Relaxed structures: TiGe2

In TiGe2, every Ti atom was replaced by Si, Zr or Mo. Each began in the structure of TiGe2, and the atoms and the lattice relaxed within its symmetry.

TiGe2 (P6222), relaxed in LAK (VASP):
{"group": "P6_222", "cell": {"a": 4.956, "c": 6.851}, "sites": [["Ge", "6i", 0.1656, 0.3311, 0], ["Ti", "3c", 0, 0.5, "2/3"]]}

SiGe2 (P6222), unstable to distortion according to a learned potential, relaxed in r2SCAN (VASP):
{"group": "P6_222", "cell": {"a": 4.985, "c": 7.422}, "sites": [["Ge", "6i", 0.17, 0.34, 0], ["Si", "3c", 0, 0.5, "2/3"]]}

SiGe2 (P6222), unstable to distortion according to a learned potential, relaxed in PBEsol (VASP):
{"group": "P6_222", "cell": {"a": 4.96, "c": 7.338}, "sites": [["Ge", "6i", 0.1697, 0.3394, 0], ["Si", "3c", 0, 0.5, "2/3"]]}

MoGe2 (P6222), relaxed in LAK (VASP):
{"group": "P6_222", "cell": {"a": 4.85, "c": 6.839}, "sites": [["Ge", "6i", 0.1663, 0.3327, 0], ["Mo", "3c", 0, 0.5, "2/3"]]}

ZrGe2 (P6222), held on the lattice of TiGe2, relaxed in r2SCAN (VASP):
{"group": "P6_222", "cell": {"a": 4.919, "c": 6.784}, "sites": [["Ge", "6i", 0.1629, 0.3258, 0], ["Zr", "3c", 0, 0.5, "2/3"]]}

ZrGe2 (P6222), held on the lattice of TiGe2, relaxed in PBEsol (VASP):
{"group": "P6_222", "cell": {"a": 4.882, "c": 6.754}, "sites": [["Ge", "6i", 0.1634, 0.3267, 0], ["Zr", "3c", 0, 0.5, "2/3"]]}
